Computed properties of MgMoO4 (I41/a)

This crystal was derived from CaMoO4 (I41/a) by replacing Ca by Mg.

Method
We optimised the atoms and lattice with plane-wave r2SCAN in our DFT code, keeping the symmetry. We then ran G0W0@HSE06 (VASP) on the result. For comparison we relaxed it with PBEsol (our DFT code) and the machine-learned potential PET-MAD-S 1.6.

Computing times, on virtual CPUs of a shared Intel Xeon server
Method | k-points | One run
r2SCAN (our DFT code) | 6×6×6 | 59 s on 1 CPU
r2SCAN (VASP) | 6×6×6 | not given
PBEsol (our DFT code) | 6×6×6 | 52 s on 1 CPU
HSE06 (our DFT code) | 5×5×5 | 1.7 min on 2 CPUs
G0W0@HSE06 (VASP) | 3×3×3 | not given
G0W0+BSE (VASP) | 5×5×5 | not given
PET-MAD-S 1.6 | n/a | under 1 s on 1 CPU
One run is the wall time to compute the 12-atom cell from scratch, at fixed geometry with those k-points, plus any analysis of its bands, orbitals and charges, which differs between methods. Semilocal runs correct the energies, forces and stresses of HSE06 (our DFT code) for a coarse k-mesh, and a single run's time leaves them out. The time of a method with +BSE in its name includes its semilocal bands and screening, but not the run whose gap it borrows.

A machine-learned potential finds that this structure, once disturbed, distorts and gains at least 52 meV per atom. The G0W0@HSE06 gap is rough, as its basis and k-mesh aren't fully converged.

Structure
{"space_group": "I41/a (No. 88, origin choice 1)", "abc_angstrom": [4.918, 4.918, 10.817], "angles": [90, 90, 90], "sites": [["O", "16f", 0.2458, 0.1795, 0.1653], ["Mg", "4a", 0, 0, 0], ["Mo", "4b", 0, 0, 0.5]]}

Mg has 8 O at 2.19 to 2.33 Å; Mo has 4 O at 1.78 Å.

Properties
Band gap (eV): r2SCAN gives 2.76, G0W0@HSE06 gives 4.44, PBEsol gives 2.39
Formation energy (eV/atom): r2SCAN gives −2.423, PBEsol gives −2.278
Volume per atom (Å³): r2SCAN gives 10.90, PBEsol gives 10.82, PET-MAD-S 1.6 gives 10.91
Mean static permittivity: PBEsol gives 19.4
Bulk modulus (GPa): PBEsol gives 102
Harmonic-mean electron mass (m_e): r2SCAN gives 1.379, PBEsol gives 1.462
Long-wavelength refractive index: PBEsol gives 2.15
Shear modulus (GPa): PBEsol gives 14
Debye temperature from elasticity (K): PBEsol gives 267

In r2SCAN the gap is nearly direct; the valence edge is mainly O p; the conduction edge is mainly Mo d. Excitons were added by the Bethe-Salpeter equation (G0W0+BSE, in VASP), on r2SCAN bands moved rigidly to the gap of G0W0@HSE06. In tests, such excitons' binding energies lay 10 to 90% above those of published calculations. The ions are held still. In a polar crystal their screening weakens the real binding, at times severalfold if it is well under 1 eV. The equation's k-mesh and limited bands can put its refractive index 5% off, or 10% near the absorption edge. Too narrow a borrowed gap puts the excitons too low by as much, and an index too high. In G0W0+BSE, the lowest direct exciton's binding energy is 0.97 eV and the mean refractive index at 589 nm is 2.13. The binding energy counts from the smallest direct gap, and that exciton is dark or weak.

Stability
At 0 K, r2SCAN finds no imaginary vibration at the zone centre, though PET-MAD-S 1.6 finds it unstable against strain.